Relaxed structures: MgZn3S4

In MgZn3S4, every S atom was replaced by O or Se. Each began in the structure of MgZn3S4, and the atoms and the lattice relaxed within its symmetry.

MgZn3O4 (P3m1), relaxed in PBE (VASP):
{"group": "P3m1", "cell": {"a": 3.279, "c": 10.609}, "sites": [["Mg", "1a", 0, 0, 0.2525], ["O", "1a", 0, 0, 0.0648], ["O", "1b", "1/3", "2/3", 0.3093], ["O", "1b", "1/3", "2/3", 0.8119], ["O", "1c", "2/3", "1/3", 0.5612], ["Zn", "1b", "1/3", "2/3", 0.0014], ["Zn", "1b", "1/3", "2/3", 0.4987], ["Zn", "1c", "2/3", "1/3", 0.7503]]}

MgZn3Se4 (P3m1), held on the lattice of MgZn3S4, relaxed in PBE (VASP):
{"group": "P3m1", "cell": {"a": 3.892, "c": 12.756}, "sites": [["Mg", "1a", 0, 0, 0.2484], ["Se", "1a", 0, 0, 0.0562], ["Se", "1b", "1/3", "2/3", 0.3195], ["Se", "1b", "1/3", "2/3", 0.8105], ["Se", "1c", "2/3", "1/3", 0.5646], ["Zn", "1b", "1/3", "2/3", 0.5047], ["Zn", "1b", "1/3", "2/3", 0.9957], ["Zn", "1c", "2/3", "1/3", 0.7504]]}
